Relaxed structures: Hf3TiSe8

Sheets with different numbers of layers were taken from layered Hf3TiSe8, stacked as in the bulk. Each sheet stands free in vacuum, and its atoms and in-plane lattice relaxed.

Hf3TiSe8 (P2/m), relaxed in HSE06+D3 (VASP):
{"group": "P2/m", "cell": {"a": 8.945, "b": 3.692, "c": 8.979, "beta": 90.83}, "sites": [["Hf", "1a", 0, 0, 0], ["Hf", "2n", 0.2517, 0.5, 0.7443], ["Se", "2m", 0.0413, 0, 0.7069], ["Se", "2m", 0.461, 0, 0.7814], ["Se", "2n", 0.21, 0.5, 0.0378], ["Se", "2n", 0.3036, 0.5, 0.4564], ["Ti", "1g", 0.5, 0, 0.5]]}

Hf3TiSe8 (P2/m), relaxed in optB88-vdW (CP2K):
{"group": "P2/m", "cell": {"a": 8.96, "b": 3.73, "c": 8.986, "beta": 91.92}, "sites": [["Hf", "1a", 0, 0, 0], ["Hf", "2n", 0.2515, 0.5, 0.7433], ["Se", "2m", 0.0384, 0, 0.7042], ["Se", "2m", 0.4625, 0, 0.7852], ["Se", "2n", 0.2123, 0.5, 0.0402], ["Se", "2n", 0.2996, 0.5, 0.4536], ["Ti", "1g", 0.5, 0, 0.5]]}

A sheet of Hf3TiSe8 (P2/m), 1 layer, relaxed in HSE06+D3 (VASP):
12
Lattice="12.793 0 0 0 3.6964 0 0 0 16.2328" pbc="T T F"
Se 2.148 0 6.532
Se 8.449 0 6.59
Se 5.423 1.848 6.606
Se 11.698 1.848 6.555
Hf 0 0 8.116
Ti 6.397 0 8.116
Hf 3.246 1.848 8.093
Hf 9.547 1.848 8.14
Se 4.344 0 9.643
Se 7.37 1.848 9.627
Se 10.645 0 9.701
Se 1.095 1.848 9.678

A sheet of Hf3TiSe8 (P2/m), 1 layer, relaxed in rVV10 (our DFT code):
12
Lattice="12.9705 0 0 0 3.7497 0 0 0 16.2328" pbc="T T F"
Se 2.177 0 6.501
Se 11.859 1.875 6.527
Se 8.571 0 6.559
Se 5.496 1.875 6.575
Hf 0 0 8.116
Ti 6.485 0 8.116
Hf 3.296 1.875 8.089
Hf 9.674 1.875 8.143
Se 4.4 0 9.673
Se 10.794 0 9.732
Se 1.111 1.875 9.706
Se 7.475 1.875 9.658

A sheet of Hf3TiSe8 (P2/m), 1 layer, relaxed in r2SCAN+D3(BJ) (our DFT code):
12
Lattice="12.8465 0 0 0 3.7134 0 0 0 16.2328" pbc="T T F"
Se 2.158 0 6.534
Se 8.488 0 6.587
Se 5.441 1.857 6.606
Se 11.748 1.857 6.555
Hf 0 0 8.116
Ti 6.423 0 8.116
Hf 3.261 1.857 8.095
Hf 9.586 1.857 8.138
Se 4.359 0 9.646
Se 7.405 1.857 9.627
Se 10.689 0 9.699
Se 1.099 1.857 9.678

A sheet of Hf3TiSe8 (P2/m), 1 layer, relaxed in optB88-vdW (CP2K):
12
Lattice="12.8883 0 0 0 3.7264 0 0 0 16.2328" pbc="T T F"
Se 2.167 0 6.52
Se 11.79 1.863 6.534
Se 8.52 0 6.56
Se 5.45 1.863 6.583
Hf 0 0 8.116
Ti 6.444 0 8.116
Hf 3.272 1.863 8.101
Hf 9.616 1.863 8.131
Se 7.438 1.863 9.65
Se 4.369 0 9.673
Se 10.722 0 9.713
Se 1.098 1.863 9.698

A sheet of Hf3TiSe8 (P2/m), 2 layers, relaxed in HSE06+D3 (VASP):
24
Lattice="12.7784 0 0 0 3.692 0 0 0 22.3996" pbc="T T F"
Se 2.149 0 6.457
Se 8.433 0 6.526
Se 5.422 1.846 6.545
Se 11.679 1.846 6.477
Hf -0.001 0 8.036
Hf 3.241 1.846 8.022
Ti 6.386 0 8.064
Hf 9.535 1.846 8.072
Se 4.331 0 9.578
Se 10.639 0 9.627
Se 1.089 1.846 9.598
Se 7.365 1.846 9.567
Se 2.043 0 12.821
Se 8.514 0 12.773
Se 5.286 1.846 12.801
Se 11.789 1.846 12.833
Ti 12.767 0 14.335
Hf 9.618 1.846 14.328
Hf 6.376 0 14.363
Hf 3.134 1.846 14.377
Se 4.226 0 15.942
Se 10.72 0 15.874
Se 0.953 1.846 15.854
Se 7.474 1.846 15.922

A sheet of Hf3TiSe8 (P2/m), 2 layers, relaxed in rVV10 (our DFT code):
24
Lattice="12.9678 0 0 0 3.7489 0 0 0 22.3996" pbc="T T F"
Se 2.182 0 6.48
Se 11.849 1.874 6.498
Se 8.556 0 6.555
Se 5.502 1.874 6.58
Ti 6.475 0 8.142
Hf 12.964 0 8.085
Hf 3.294 1.874 8.072
Hf 9.669 1.874 8.125
Se 4.383 0 9.673
Se 10.8 0 9.711
Se 1.102 1.874 9.679
Se 7.481 1.874 9.665
Se 2.087 0 12.727
Se 8.637 0 12.688
Se 5.367 1.874 12.72
Se 11.956 1.874 12.734
Hf 6.473 0 14.314
Ti 12.962 0 14.258
Hf 3.175 1.874 14.327
Hf 9.768 1.874 14.275
Se 10.881 0 15.844
Se 0.967 1.874 15.82
Se 4.287 0 15.92
Se 7.588 1.874 15.901

A sheet of Hf3TiSe8 (P2/m), 2 layers, relaxed in r2SCAN+D3(BJ) (our DFT code):
24
Lattice="12.8335 0 0 0 3.7096 0 0 0 22.3996" pbc="T T F"
Se 2.161 0 6.516
Se 11.728 1.855 6.532
Se 8.47 0 6.586
Se 5.442 1.855 6.61
Ti 6.411 0 8.136
Hf 12.832 0 8.091
Hf 3.257 1.855 8.082
Hf 9.574 1.855 8.127
Se 4.341 0 9.645
Se 7.403 1.855 9.633
Se 10.687 0 9.683
Se 1.09 1.855 9.654
Se 8.549 0 12.717
Se 5.312 1.855 12.745
Se 2.061 0 12.755
Se 11.832 1.855 12.766
Hf 6.404 0 14.309
Ti 12.825 0 14.263
Hf 3.145 1.855 14.318
Hf 9.661 1.855 14.272
Se 10.766 0 15.814
Se 0.96 1.855 15.79
Se 4.242 0 15.884
Se 7.508 1.855 15.867

A sheet of Hf3TiSe8 (P2/m), 2 layers, relaxed in optB88-vdW (CP2K):
24
Lattice="12.893 0 0 0 3.728 0 0 0 22.3996" pbc="T T F"
Se 2.167 0 6.459
Se 8.515 0 6.527
Se 5.461 1.864 6.545
Se 11.782 1.864 6.479
Hf 3.275 1.864 8.038
Ti 6.44 0 8.098
Hf 12.891 0 8.055
Hf 9.617 1.864 8.091
Se 4.353 0 9.626
Se 1.095 1.864 9.635
Se 7.441 1.864 9.62
Se 10.735 0 9.666
Se 8.59 0 12.734
Se 2.079 0 12.773
Se 5.337 1.864 12.764
Se 11.884 1.864 12.78
Hf 6.434 0 14.345
Ti 12.885 0 14.302
Hf 9.708 1.864 14.309
Hf 3.157 1.864 14.361
Se 4.265 0 15.94
Se 10.81 0 15.873
Se 0.971 1.864 15.855
Se 7.543 1.864 15.92
